Relaxed structures: WMo3

Superlattices of WMo3 and NbMo3 were built with (100) interfaces. Each has n planes of W and then n of Nb, and n was varied. Each stands free: its atoms and lattice relaxed, so the two kinds of layer share one in-plane lattice. The two pure crystals are given unstrained, in the same structure.

NbWMo6 (Pmmm), 2 + 2 superlattice, relaxed in PBE (Quantum ESPRESSO):
{"group": "Pmmm", "cell": {"a": 3.175, "b": 6.356, "c": 12.718}, "sites": [["Mo", "2m", 0, 0.255, 0], ["Mo", "2n", 0, 0.2506, 0.5], ["Mo", "2t", 0.5, 0.5, 0.1248], ["Mo", "2t", 0.5, 0.5, 0.3749], ["Mo", "4u", 0, 0.2528, 0.2523], ["Nb", "2s", 0.5, 0, 0.1263], ["W", "2s", 0.5, 0, 0.3762]]}

NbMo3 (P4/mmm), relaxed in PBE (Quantum ESPRESSO):
{"group": "P4/mmm", "cell": {"a": 3.19, "c": 6.394}, "sites": [["Mo", "1d", 0.5, 0.5, 0.5], ["Mo", "2g", 0, 0, 0.2553], ["Nb", "1c", 0.5, 0.5, 0]]}
